BaCaZnAg (Amm2)

This crystal was built from BaCaAuAg (Amm2) by replacing Au by Zn.

Method
The geometry is from r2SCAN (500 eV cutoff) under symmetry constraints. Values from PBEsol follow a separate relaxation.

Computing times, on virtual CPUs of a shared AMD EPYC server
Method | k-points | One run
r2SCAN | 8×9×9 | 2.1 min on 1 CPU
PBEsol | 8×9×9 | 64 s on 1 CPU
r2SCAN+SOC | 8×9×9 | 2.8 min on 2 CPUs
HSE06 | 7×7×7 | 2.7 min on 4 CPUs
One run is the wall time to compute the 4-atom cell from scratch, at fixed geometry with those k-points, plus any analysis of its bands, orbitals and charges, which differs between methods.

The plasma energy is the unscreened one, from the bands' slopes on the Fermi surface, which was sampled on a fine grid of its own, and not on the k-mesh. It is not the plasmon's energy, which is shifted by transitions between bands. Among metals that have been measured, Drude fits to optical data mostly come within 10% of such values for simple and noble metals. They are up to about 40% lower for transition metals and their compounds, and lower still for strongly correlated ones. The mean over directions is a root mean square. The resistivity is only the part that phonons cause in a perfect, ordered crystal, by the Boltzmann equation with harmonic phonons and no thermal expansion. In tests, half of 74 compounds measured 1.1 to 2 times r2SCAN's value, or 1.2 to 2.1 times PBEsol's, in part from their defects. A quarter measured more, carbides often several times as much, and a few about a third less than was computed. The mean over directions is the inverse of the mean conductivity, and is near a polycrystal's value.

Structure
{"space_group": "Amm2 (No. 38)", "abc_angstrom": [4.672, 4.495, 12.053], "angles": [90, 90, 90], "sites": [["Ca", "2b", 0.5, 0, 0.2779], ["Ag", "2b", 0.5, 0, 0.5984], ["Ba", "2a", 0, 0, 0.9952], ["Zn", "2a", 0, 0, 0.7115]]}

Properties
Formation energy (eV/atom): r2SCAN gives −0.216, PBEsol gives −0.203
Volume per atom (Å³): r2SCAN gives 31.64, PBEsol gives 30.02
Resistivity from phonons at 300 K (mean over directions), in μΩ cm: r2SCAN gives 34.1, PBEsol gives 31.5
Drude plasma energy (mean over directions), in eV: r2SCAN gives 3.55, PBEsol gives 3.58

It has no band gap in r2SCAN. It has none in HSE06 either.

Stability
At 0 K, r2SCAN finds no imaginary vibration in a supercell of 108 atoms.